Relaxed structures: TiNbO4

The outermost plane of O on both faces of a (100) film of TiNbO4 was replaced by S or Se. The film has 24 atoms in its cell. They relaxed, at the in-plane lattice that an earlier step gave it.

A (100) film of TiNbO4, about 13 Å thick ({110} on the underlying tetragonal axes), relaxed in PBEsol:
24
Lattice="2.952 0 0 0 6.7588 0 0 0 25.5332" pbc="T T F"
O 1.476 0 6.376
Ti 0 0 7.42
O 0 2.055 7.543
O 0 4.704 7.543
Nb 1.476 3.379 8.021
O 1.476 0 8.955
O 1.476 3.379 9.87
Nb 1.476 0 10.839
O 0 1.416 11.063
O 0 5.343 11.063
Ti 0 3.379 11.332
O 1.476 3.379 12.49
O 1.476 0 13.043
Ti 0 0 14.202
O 0 1.964 14.471
O 0 4.795 14.471
Nb 1.476 3.379 14.695
O 1.476 0 15.663
O 1.476 3.379 16.578
Nb 1.476 0 17.512
O 0 1.324 17.99
O 0 5.435 17.99
Ti 0 3.379 18.113
O 1.476 3.379 19.158

A (100) film of TiNbO4, about 13 Å thick ({110} on the underlying tetragonal axes), with S for the outermost O, spin-polarized, relaxed in PBEsol:
24
Lattice="2.952 0 0 0 6.7588 0 0 0 25.782" pbc="T T F"
S 1.476 0 5.858
Ti 0 0 7.6
O 0 2.063 7.76
O 0 4.696 7.76
Nb 1.476 3.379 8.197
O 1.476 0 9.039
O 1.476 3.379 10.039
Nb 1.476 0 10.949
O 0 1.416 11.177
O 0 5.343 11.177
Ti 0 3.379 11.482
O 1.476 3.379 12.662
O 1.476 0 13.12
Ti 0 0 14.3
O 0 1.964 14.605
O 0 4.795 14.605
Nb 1.476 3.379 14.833
O 1.476 0 15.743
O 1.476 3.379 16.743
Nb 1.476 0 17.585
O 0 1.316 18.022
O 0 5.443 18.022
Ti 0 3.379 18.182
S 1.476 3.379 19.924

A (100) film of TiNbO4, about 13 Å thick ({110} on the underlying tetragonal axes), with Se for the outermost O, spin-polarized, relaxed in PBEsol:
24
Lattice="2.952 0 0 0 6.7588 0 0 0 25.782" pbc="T T F"
Se 1.476 0 5.647
Ti 0 0 7.65
O 0 2.055 7.748
O 0 4.704 7.748
Nb 1.476 3.379 8.189
O 1.476 0 9.03
O 1.476 3.379 10.032
Nb 1.476 0 10.977
O 0 1.417 11.181
O 0 5.342 11.181
Ti 0 3.379 11.472
O 1.476 3.379 12.66
O 1.476 0 13.122
Ti 0 0 14.31
O 0 1.963 14.601
O 0 4.796 14.601
Nb 1.476 3.379 14.805
O 1.476 0 15.75
O 1.476 3.379 16.752
Nb 1.476 0 17.593
O 0 1.324 18.034
O 0 5.434 18.034
Ti 0 3.379 18.132
Se 1.476 3.379 20.135
